Relaxed structures: TaNbC

In TaNbC, every Nb atom was replaced by V or Zr. Each began in the structure of TaNbC, and the atoms and the lattice relaxed within its symmetry.

TaVC (P3m1), relaxed in PBE (VASP):
{"group": "P3m1", "cell": {"a": 3.028, "c": 23.69}, "sites": [["C", "1a", 0, 0, 0.0019], ["C", "1a", 0, 0, 0.2021], ["C", "1a", 0, 0, 0.4021], ["C", "1a", 0, 0, 0.6016], ["C", "1a", 0, 0, 0.8014], ["Ta", "1b", "1/3", "2/3", 0.6558], ["Ta", "1c", "2/3", "1/3", 0.1472], ["Ta", "1c", "2/3", "1/3", 0.3472], ["Ta", "1c", "2/3", "1/3", 0.5473], ["Ta", "1c", "2/3", "1/3", 0.9469], ["V", "1b", "1/3", "2/3", 0.0479], ["V", "1b", "1/3", "2/3", 0.2479], ["V", "1b", "1/3", "2/3", 0.4479], ["V", "1b", "1/3", "2/3", 0.8476], ["V", "1c", "2/3", "1/3", 0.7552]]}

TaZrC (P3m1), held on the lattice of TaNbC, relaxed in PBE (VASP):
{"group": "P3m1", "cell": {"a": 3.129, "c": 24.892}, "sites": [["C", "1a", 0, 0, 0.1982], ["C", "1a", 0, 0, 0.3982], ["C", "1a", 0, 0, 0.5994], ["C", "1a", 0, 0, 0.7995], ["C", "1a", 0, 0, 0.9982], ["Ta", "1b", "1/3", "2/3", 0.6483], ["Ta", "1c", "2/3", "1/3", 0.1506], ["Ta", "1c", "2/3", "1/3", 0.3506], ["Ta", "1c", "2/3", "1/3", 0.5506], ["Ta", "1c", "2/3", "1/3", 0.9506], ["Zr", "1b", "1/3", "2/3", 0.0523], ["Zr", "1b", "1/3", "2/3", 0.2522], ["Zr", "1b", "1/3", "2/3", 0.4522], ["Zr", "1b", "1/3", "2/3", 0.8523], ["Zr", "1c", "2/3", "1/3", 0.7469]]}
